Relaxed structures: IrO2

Films of IrO2 with (001) faces were cut to different thicknesses. Each has the bulk's composition, and bare surfaces. The in-plane lattice was held at the bulk's, and all atoms relaxed.

The (001) surface of IrO2 (P42/mnm), 4.7 Å film, relaxed in PBEsol (VASP):
9
Lattice="4.4848 0 0 0 4.4848 0 0 0 16.1646" pbc="T T F"
Ir 0 0 6.534
O 1.329 1.329 6.549
O 3.156 3.156 6.549
O 3.626 0.859 8.082
Ir 2.242 2.242 8.082
O 0.859 3.626 8.082
Ir 0 0 9.631
O 1.329 1.329 9.616
O 3.156 3.156 9.616

The (001) surface of IrO2 (P42/mnm), 6.3 Å film, relaxed in PBEsol (VASP):
12
Lattice="4.4848 0 0 0 4.4848 0 0 0 17.7469" pbc="T T F"
O 1.324 1.324 6.462
O 3.161 3.161 6.462
Ir 0 0 6.681
Ir 2.242 2.242 7.922
O 3.609 0.876 8.157
O 0.876 3.609 8.157
O 1.366 1.366 9.59
O 3.118 3.118 9.59
Ir 0 0 9.825
Ir 2.242 2.242 11.066
O 3.566 0.919 11.285
O 0.919 3.566 11.285

The (001) surface of IrO2 (P42/mnm), 7.9 Å film, relaxed in PBEsol (VASP):
15
Lattice="4.4848 0 0 0 4.4848 0 0 0 19.3293" pbc="T T F"
O 1.333 1.333 6.493
O 3.151 3.151 6.493
Ir 0 0 6.631
Ir 2.242 2.242 8.005
O 3.61 0.875 8.122
O 0.875 3.61 8.122
Ir 0 0 9.665
O 1.39 1.39 9.665
O 3.094 3.094 9.665
O 3.61 0.875 11.207
O 0.875 3.61 11.207
Ir 2.242 2.242 11.324
Ir 0 0 12.698
O 1.333 1.333 12.836
O 3.151 3.151 12.836
